Relaxed structures: Nb3Au

Biaxial strain was applied to Nb3Au in the (110) plane. Positive strain is tensile. The atoms and the rest of the lattice relaxed, so that the only stress is the imposed one.

Nb3Au (Pm-3n), relaxed in vdW-DF3-opt2 (Quantum ESPRESSO):
{"group": "Pm-3n", "cell": {"a": 5.199}, "sites": [["Au", "2a", 0, 0, 0], ["Nb", "6c", 0, 0.5, 0.25]]}

Nb3Au (Pm-3n), -0.5% biaxial strain in the (110) plane, relaxed in r2SCAN (our DFT code):
{"group": "Cccm", "cell": {"a": 7.34, "b": 7.418, "c": 5.19}, "sites": [["Au", "4e", 0.25, 0.25, 0], ["Nb", "4b", 0, 0.5, 0.25], ["Nb", "8l", 0.1256, 0.124, 0.5]]}

Nb3Au (Pm-3n), -0.5% biaxial strain in the (110) plane, relaxed in PBEsol (our DFT code):
{"group": "Cccm", "cell": {"a": 7.281, "b": 7.356, "c": 5.148}, "sites": [["Au", "4e", 0.25, 0.25, 0], ["Nb", "4b", 0, 0.5, 0.25], ["Nb", "8l", 0.1255, 0.1242, 0.5]]}

Nb3Au (Pm-3n), -0.5% biaxial strain in the (110) plane, relaxed in vdW-DF3-opt2 (Quantum ESPRESSO):
{"group": "Cccm", "cell": {"a": 7.316, "b": 7.393, "c": 5.173}, "sites": [["Au", "4e", 0.25, 0.25, 0], ["Nb", "4b", 0, 0.5, 0.25], ["Nb", "8l", 0.1256, 0.1241, 0.5]]}

Nb3Au (Pm-3n), -0.5% biaxial strain in the (110) plane, relaxed in r2SCAN+SOC (our DFT code):
{"group": "Cccm", "cell": {"a": 7.335, "b": 7.411, "c": 5.186}, "sites": [["Au", "4e", 0.25, 0.25, 0], ["Nb", "4b", 0, 0.5, 0.25], ["Nb", "8l", 0.1256, 0.1241, 0.5]]}

Nb3Au (Pm-3n), -0.5% biaxial strain in the (110) plane, relaxed in HSE06 (our DFT code):
{"group": "Cccm", "cell": {"a": 7.318, "b": 7.401, "c": 5.175}, "sites": [["Au", "4e", 0.25, 0.25, 0], ["Nb", "4b", 0, 0.5, 0.25], ["Nb", "8l", 0.1257, 0.1235, 0.5]]}

Nb3Au (Pm-3n), +0.5% biaxial strain in the (110) plane, relaxed in r2SCAN (our DFT code):
{"group": "Cccm", "cell": {"a": 7.338, "b": 7.414, "c": 5.242}, "sites": [["Au", "4e", 0.25, 0.25, 0], ["Nb", "4b", 0, 0.5, 0.25], ["Nb", "8l", 0.126, 0.1244, 0.5]]}

Nb3Au (Pm-3n), +0.5% biaxial strain in the (110) plane, relaxed in PBEsol (our DFT code):
{"group": "Cccm", "cell": {"a": 7.279, "b": 7.354, "c": 5.2}, "sites": [["Au", "4e", 0.25, 0.25, 0], ["Nb", "4b", 0, 0.5, 0.25], ["Nb", "8l", 0.1259, 0.1245, 0.5]]}

Nb3Au (Pm-3n), +0.5% biaxial strain in the (110) plane, relaxed in vdW-DF3-opt2 (Quantum ESPRESSO):
{"group": "Cccm", "cell": {"a": 7.314, "b": 7.39, "c": 5.225}, "sites": [["Au", "4e", 0.25, 0.25, 0], ["Nb", "4b", 0, 0.5, 0.25], ["Nb", "8l", 0.1259, 0.1244, 0.5]]}

Nb3Au (Pm-3n), +0.5% biaxial strain in the (110) plane, relaxed in r2SCAN+SOC (our DFT code):
{"group": "Cccm", "cell": {"a": 7.332, "b": 7.408, "c": 5.238}, "sites": [["Au", "4e", 0.25, 0.25, 0], ["Nb", "4b", 0, 0.5, 0.25], ["Nb", "8l", 0.1259, 0.1245, 0.5]]}

Nb3Au (Pm-3n), +0.5% biaxial strain in the (110) plane, relaxed in HSE06 (our DFT code):
{"group": "Cccm", "cell": {"a": 7.311, "b": 7.392, "c": 5.227}, "sites": [["Au", "4e", 0.25, 0.25, 0], ["Nb", "4b", 0, 0.5, 0.25], ["Nb", "8l", 0.1264, 0.1244, 0.5]]}

Nb3Au (Pm-3n), +1% biaxial strain in the (110) plane, relaxed in r2SCAN (our DFT code):
{"group": "Cccm", "cell": {"a": 7.3, "b": 7.451, "c": 5.269}, "sites": [["Au", "4e", 0.25, 0.25, 0], ["Nb", "4b", 0, 0.5, 0.25], ["Nb", "8l", 0.1269, 0.1239, 0.5]]}

Nb3Au (Pm-3n), +1% biaxial strain in the (110) plane, relaxed in PBEsol (our DFT code):
{"group": "Cccm", "cell": {"a": 7.243, "b": 7.39, "c": 5.226}, "sites": [["Au", "4e", 0.25, 0.25, 0], ["Nb", "4b", 0, 0.5, 0.25], ["Nb", "8l", 0.1267, 0.124, 0.5]]}

Nb3Au (Pm-3n), +1% biaxial strain in the (110) plane, relaxed in LDA (GPAW):
{"group": "Cccm", "cell": {"a": 7.186, "b": 7.335, "c": 5.186}, "sites": [["Au", "4e", 0.25, 0.25, 0], ["Nb", "4b", 0, 0.5, 0.25], ["Nb", "8l", 0.1268, 0.124, 0.5]]}

Nb3Au (Pm-3n), +1% biaxial strain in the (110) plane, relaxed in vdW-DF3-opt2 (Quantum ESPRESSO):
{"group": "Cccm", "cell": {"a": 7.276, "b": 7.427, "c": 5.251}, "sites": [["Au", "4e", 0.25, 0.25, 0], ["Nb", "4b", 0, 0.5, 0.25], ["Nb", "8l", 0.1268, 0.1239, 0.5]]}

Nb3Au (Pm-3n), +1% biaxial strain in the (110) plane, relaxed in r2SCAN+SOC (our DFT code):
{"group": "Cccm", "cell": {"a": 7.295, "b": 7.445, "c": 5.264}, "sites": [["Au", "4e", 0.25, 0.25, 0], ["Nb", "4b", 0, 0.5, 0.25], ["Nb", "8l", 0.1268, 0.124, 0.5]]}

Nb3Au (Pm-3n), +1% biaxial strain in the (110) plane, relaxed in HSE06 (our DFT code):
{"group": "Cccm", "cell": {"a": 7.273, "b": 7.428, "c": 5.253}, "sites": [["Au", "4e", 0.25, 0.25, 0], ["Nb", "4b", 0, 0.5, 0.25], ["Nb", "8l", 0.1274, 0.124, 0.5]]}

Nb3Au (Pm-3n), +1% biaxial strain in the (110) plane, relaxed in HISS (our DFT code):
{"group": "Cccm", "cell": {"a": 7.281, "b": 7.427, "c": 5.252}, "sites": [["Au", "4e", 0.25, 0.25, 0], ["Nb", "4b", 0, 0.5, 0.25], ["Nb", "8l", 0.1268, 0.1247, 0.5]]}

Nb3Au (Pm-3n), +1% biaxial strain in the (110) plane, other dimensions held, relaxed in r2SCAN (our DFT code):
{"group": "Cccm", "cell": {"a": 7.377, "b": 7.451, "c": 5.269}, "sites": [["Au", "4e", 0.25, 0.25, 0], ["Nb", "4b", 0, 0.5, 0.25], ["Nb", "8l", 0.1259, 0.1245, 0.5]]}

Nb3Au (Pm-3n), +1% biaxial strain in the (110) plane, other dimensions held, relaxed in PBEsol (our DFT code):
{"group": "Cccm", "cell": {"a": 7.317, "b": 7.39, "c": 5.226}, "sites": [["Au", "4e", 0.25, 0.25, 0], ["Nb", "4b", 0, 0.5, 0.25], ["Nb", "8l", 0.1259, 0.1245, 0.5]]}

Nb3Au (Pm-3n), +1% biaxial strain in the (110) plane, other dimensions held, relaxed in vdW-DF3-opt2 (Quantum ESPRESSO):
{"group": "Cccm", "cell": {"a": 7.353, "b": 7.427, "c": 5.251}, "sites": [["Au", "4e", 0.25, 0.25, 0], ["Nb", "4b", 0, 0.5, 0.25], ["Nb", "8l", 0.1259, 0.1245, 0.5]]}

Nb3Au (Pm-3n), +1% biaxial strain in the (110) plane, other dimensions held, relaxed in r2SCAN+SOC (our DFT code):
{"group": "Cccm", "cell": {"a": 7.371, "b": 7.445, "c": 5.264}, "sites": [["Au", "4e", 0.25, 0.25, 0], ["Nb", "4b", 0, 0.5, 0.25], ["Nb", "8l", 0.1259, 0.1245, 0.5]]}

Nb3Au (Pm-3n), +1% biaxial strain in the (110) plane, other dimensions held, relaxed in HSE06 (our DFT code):
{"group": "Cccm", "cell": {"a": 7.355, "b": 7.428, "c": 5.253}, "sites": [["Au", "4e", 0.25, 0.25, 0], ["Nb", "4b", 0, 0.5, 0.25], ["Nb", "8l", 0.1261, 0.1245, 0.5]]}
